Relaxed structures: ScAlO3

Films of ScAlO3 with (11-20) faces were cut to different thicknesses. Each has the bulk's composition, and bare surfaces. Indices refer to the conventional cell of the ordered crystal (R3c). The in-plane lattice was held at the bulk's, and all atoms relaxed.

The (11-20) surface of ScAlO3 (R3c), 5.1 Å film, relaxed in r2SCAN (VASP):
20
Lattice="7.3169 0.004 0 -0.278 5.2629 0 0 0 17.6146" pbc="T T F"
O 2.428 2.406 6.711
O 6.442 0.803 6.838
O 4.118 4.553 6.904
Sc 4.365 1.342 7.223
Sc 0.915 1.285 7.598
Al 2.579 3.936 7.637
Al 5.807 4.486 7.745
O 0.412 4.266 7.965
O 2.766 0.452 8.352
O 5.362 2.804 8.384
O 5.501 0.173 9.231
O 2.627 3.083 9.262
O 0.551 1.634 9.65
Al 5.946 1.855 9.87
Al 2.718 1.304 9.977
Sc 0.776 3.916 10.017
Sc 4.226 3.974 10.392
O 4.257 1.922 10.711
O 6.303 3.434 10.776
O 2.289 5.038 10.903

The (11-20) surface of ScAlO3 (R3c), 7.6 Å film, relaxed in r2SCAN (VASP):
30
Lattice="7.3169 0.004 0 -0.278 5.2629 0 0 0 20.1496" pbc="T T F"
O 2.486 2.387 6.731
O 6.442 0.783 6.766
O 4.079 4.568 6.923
Sc 4.351 1.353 7.362
Sc 0.95 1.241 7.485
Al 2.523 3.973 7.612
Al 5.823 4.454 7.617
O 0.526 4.263 7.8
O 2.773 0.527 8.499
O 5.414 2.806 8.482
O 5.645 0.082 9.136
O 2.676 3.245 9.267
O 0.564 1.741 9.444
Sc 0.749 3.884 9.935
Al 2.444 1.559 10.098
Al 6.103 1.561 10.052
Sc 4.407 3.886 10.214
O 4.223 1.743 10.706
O 6.334 3.247 10.882
O 1.986 0.08 11.014
O 6.431 0.529 11.65
O 1.755 2.804 11.668
O 4.185 4.265 12.349
Al 6.181 3.975 12.538
Al 2.164 4.452 12.532
Sc 4.608 1.243 12.664
Sc 0.692 1.351 12.787
O 0.421 4.566 13.227
O 2.784 0.781 13.383
O 6.144 2.389 13.418

The (11-20) surface of ScAlO3 (R3c), 7.6 Å film, relaxed in PBEsol (Quantum ESPRESSO):
30
Lattice="7.2973 -0.0035 0 -0.2826 5.2522 0 0 0 20.1496" pbc="T T F"
O 6.438 0.79 6.796
O 2.489 2.361 6.755
O 4.065 4.571 6.909
Sc 4.33 1.335 7.383
Sc 0.958 1.227 7.502
Al 2.521 3.959 7.622
Al 5.805 4.438 7.622
O 0.522 4.255 7.814
O 2.766 0.518 8.506
O 5.377 2.788 8.488
O 5.598 0.072 9.139
O 2.671 3.247 9.29
O 0.562 1.745 9.43
Sc 0.747 3.875 9.928
Al 6.078 1.559 10.037
Al 2.429 1.561 10.112
Sc 4.396 3.873 10.221
O 4.211 1.743 10.719
O 6.319 3.245 10.859
O 1.949 0.074 11.011
O 6.415 0.516 11.644
O 1.729 2.79 11.662
O 4.17 4.254 12.335
Al 6.17 3.958 12.527
Al 2.156 4.439 12.527
Sc 4.607 1.225 12.648
Sc 0.682 1.336 12.766
O 0.416 4.573 13.241
O 2.79 0.792 13.354
O 6.138 2.36 13.395

The (11-20) surface of ScAlO3 (R3c), 10.1 Å film, relaxed in r2SCAN (VASP):
40
Lattice="7.3169 0.004 0 -0.278 5.2629 0 0 0 22.6847" pbc="T T F"
O 6.45 0.787 6.741
O 2.503 2.364 6.725
O 4.082 4.572 6.958
Sc 4.362 1.348 7.393
Sc 0.95 1.244 7.485
Al 2.504 3.96 7.597
Al 5.863 4.468 7.601
O 0.541 4.265 7.773
O 2.765 0.51 8.534
O 5.47 2.822 8.458
O 5.718 0.106 9.134
O 2.659 3.227 9.236
O 0.558 1.745 9.443
Sc 0.744 3.875 9.96
Al 2.436 1.527 10.097
Al 6.124 1.6 10.074
Sc 4.42 3.874 10.09
O 4.245 1.741 10.628
O 6.332 3.321 10.96
O 1.944 0.048 11.12
O 1.805 2.68 11.565
O 6.471 0.689 11.725
O 4.106 4.372 12.056
Sc 4.559 1.243 12.594
Al 2.297 4.159 12.587
Al 5.985 4.232 12.611
Sc 0.883 1.244 12.725
O 0.419 4.376 13.241
O 2.798 0.596 13.449
O 5.579 2.737 13.551
O 5.609 0.191 14.226
O 2.626 3.142 14.151
O 0.68 1.634 14.912
Al 2.643 1.328 15.087
Al 6.002 1.836 15.084
Sc 0.811 3.876 15.2
Sc 4.223 3.979 15.292
O 4.221 1.94 15.727
O 6.311 3.419 15.944
O 2.364 4.996 15.96

The (11-20) surface of ScAlO3 (R3c), 10.1 Å film, relaxed in PBEsol (Quantum ESPRESSO):
40
Lattice="7.2973 -0.0035 0 -0.2826 5.2522 0 0 0 22.6847" pbc="T T F"
O 6.447 0.794 6.771
O 2.505 2.341 6.75
O 4.069 4.575 6.95
Sc 4.344 1.333 7.414
Sc 0.957 1.231 7.505
Al 2.501 3.948 7.612
Al 5.846 4.453 7.611
O 0.536 4.259 7.796
O 2.762 0.503 8.538
O 5.435 2.805 8.467
O 5.68 0.095 9.147
O 2.652 3.226 9.262
O 0.557 1.746 9.434
Sc 0.74 3.86 9.96
Al 2.424 1.519 10.106
Al 6.103 1.596 10.075
Sc 4.407 3.857 10.098
O 4.231 1.74 10.644
O 6.316 3.319 10.95
O 1.917 0.036 11.119
O 1.776 2.662 11.566
O 6.457 0.692 11.735
O 4.089 4.366 12.041
Sc 4.548 1.231 12.587
Al 2.282 4.145 12.579
Al 5.962 4.222 12.61
Sc 0.882 1.234 12.725
O 0.416 4.372 13.25
O 2.793 0.6 13.423
O 5.539 2.721 13.538
O 2.621 3.129 14.147
O 5.576 0.179 14.217
O 0.678 1.633 14.889
Al 2.643 1.322 15.073
Al 5.987 1.826 15.073
Sc 0.816 3.857 15.18
Sc 4.203 3.959 15.27
O 4.211 1.949 15.735
O 6.306 3.42 15.914
O 2.363 4.968 15.934
